Relaxed structures: Ti2TaNbRu4

In Ti2TaNbRu4, one Nb atom in 4 was replaced by Zr or W. All runs used one cell of 32 atoms, in which the atoms and the lattice relaxed.

Zr substituting for Nb in Ti2TaNbRu4 (R-3m), 1 in 4, relaxed in r2SCAN (VASP):
{"group": "R-3m", "cell": {"a": 8.832, "c": 21.651}, "sites": [["Nb", "9e", 0, 0.5, 0], ["Ru", "6c", 0, 0, 0.1269], ["Ru", "6c", 0, 0, 0.3758], ["Ru", "18h", 0.0002, 0.5001, 0.1257], ["Ru", "18h", 0.0033, 0.5017, 0.3762], ["Ta", "3b", 0, 0, 0.5], ["Ta", "9d", 0, 0.5, 0.5], ["Ti", "6c", 0, 0, 0.2507], ["Ti", "18h", 0.0028, 0.5014, 0.2501], ["Zr", "3a", 0, 0, 0]]}

Zr substituting for Nb in Ti2TaNbRu4 (R-3m), 1 in 4, relaxed in PBEsol (VASP):
{"group": "R-3m", "cell": {"a": 8.768, "c": 21.495}, "sites": [["Nb", "9d", 0, 0.5, 0.5], ["Ru", "6c", 0, 0, 0.1242], ["Ru", "6c", 0, 0, 0.3732], ["Ru", "18h", 0.0003, 0.5002, 0.6257], ["Ru", "18h", 0.0033, 0.5017, 0.8761], ["Ta", "3a", 0, 0, 0], ["Ta", "9e", 0, 0.5, 0], ["Ti", "6c", 0, 0, 0.2492], ["Ti", "18h", 0.0027, 0.5013, 0.7502], ["Zr", "3b", 0, 0, 0.5]]}

W substituting for Nb in Ti2TaNbRu4 (R-3m), 1 in 4, relaxed in r2SCAN (VASP):
{"group": "R-3m", "cell": {"a": 8.8, "c": 21.605}, "sites": [["Nb", "9d", 0, 0.5, 0.5], ["Ru", "6c", 0, 0, 0.1238], ["Ru", "6c", 0, 0, 0.3739], ["Ru", "18h", 0.0004, 0.5002, 0.6258], ["Ru", "18h", 0.0008, 0.5004, 0.8765], ["Ta", "3a", 0, 0, 0], ["Ta", "9e", 0, 0.5, 0], ["Ti", "6c", 0, 0, 0.249], ["Ti", "18h", 0.005, 0.5025, 0.2476], ["W", "3b", 0, 0, 0.5]]}

W substituting for Nb in Ti2TaNbRu4 (R-3m), 1 in 4, relaxed in PBEsol (VASP):
{"group": "R-3m", "cell": {"a": 8.737, "c": 21.462}, "sites": [["Nb", "9d", 0, 0.5, 0.5], ["Ru", "6c", 0, 0, 0.1238], ["Ru", "6c", 0, 0, 0.374], ["Ru", "18h", 0.0004, 0.5002, 0.6258], ["Ru", "18h", 0.0008, 0.5004, 0.8765], ["Ta", "3a", 0, 0, 0], ["Ta", "9e", 0, 0.5, 0], ["Ti", "6c", 0, 0, 0.2489], ["Ti", "18h", 0.0047, 0.5023, 0.2476], ["W", "3b", 0, 0, 0.5]]}
